CuPdCo2O4 (P2/m)

CuPdCo2O4 was built from PtCoO2 (R-3m) by replacing 50% of the Pt by Cu in an ordered pattern, then replacing Pt by Pd.

How was it computed?
r2SCAN: meta-GGA DFT (VASP), gave the structure
PBEsol: plane-wave DFT (VASP), relaxed for itself
SevenNet-l3i5: machine-learned potential, relaxed for itself

Computing times, on virtual CPUs of a shared Intel Xeon server
Method | k-points | One run
r2SCAN (VASP) | 8×13×6 | 4.5 min on 6 CPUs
PBEsol (VASP) | 8×13×6 | 2.5 min on 2 CPUs
SCAN (VASP) | 8×13×6 | 14 min on 2 CPUs
TM (VASP) | 8×13×6 | 10 min on 2 CPUs
SevenNet-l3i5 | n/a | under 1 s on 1 CPU
One run is the wall time to compute the 8-atom cell from scratch, at fixed geometry with those k-points, plus any analysis of its bands, orbitals and charges, which differs between methods.

The properties listed below are for a state with no moment on Co. Optical values are for the mean permittivity over polarisations, from direct transitions, broadened by 0.1 eV or more, and lack excitons, local fields and phonons. They have a k-mesh of their own (12×20×10), which can leave them a few per cent off. Free electrons have Gaussian fillings of 0.2 eV here, and an assumed damping of 0.1 eV. In tests on known metals, the reflectance of orange or red light was typically 5 points off, but up to 30 in coloured ones such as copper and gold. In tests on known crystals, the index and extinction at 193 nm were typically 0.1 off, and at times 0.6.

Where are the atoms?
The crystal is monoclinic (P2/m). Its primitive cell in extended XYZ format, in Å:
8
Lattice="0 -4.9028 -0.0002 -2.8149 0 0 0 1.6342 -5.8172" pbc="T T T"
O -1.407 0.82 -4.806
O 0 -1.643 -4.882
O 0 -1.626 -0.935
O -1.407 -4.089 -1.011
Co 0 0 0
Co -1.407 -2.451 0
Cu -1.407 0.817 -2.909
Pd 0 -1.634 -2.909

What does the calculation predict?
Property | r2SCAN | PBEsol | SevenNet-l3i5
Formation energy (eV/atom) | −1.097 | −0.939 | n/a
Volume per atom (Å³) | 10.04 | 9.86 | 11.39
Reflectance at 589 nm (%) | 38.0 | 45.2 | n/a
Refractive index at 589 nm | 2.96 | 3.20 | n/a
Extinction coefficient at 193 nm | 1.57 | 1.89 | n/a
Bulk modulus (GPa) | n/a | n/a | 118

It has no band gap in r2SCAN. In GPAW, PBEsol gives an extinction coefficient at 193 nm of 1.70 (while in VASP it gives 1.89). PBEsol+DMFT in the program w2dynamics has no result, as its Monte Carlo chains stayed in different states.

What is known of its stability?
At 0 K, SevenNet-l3i5 finds it unstable, with imaginary vibration at the zone centre (down to 47i cm⁻¹).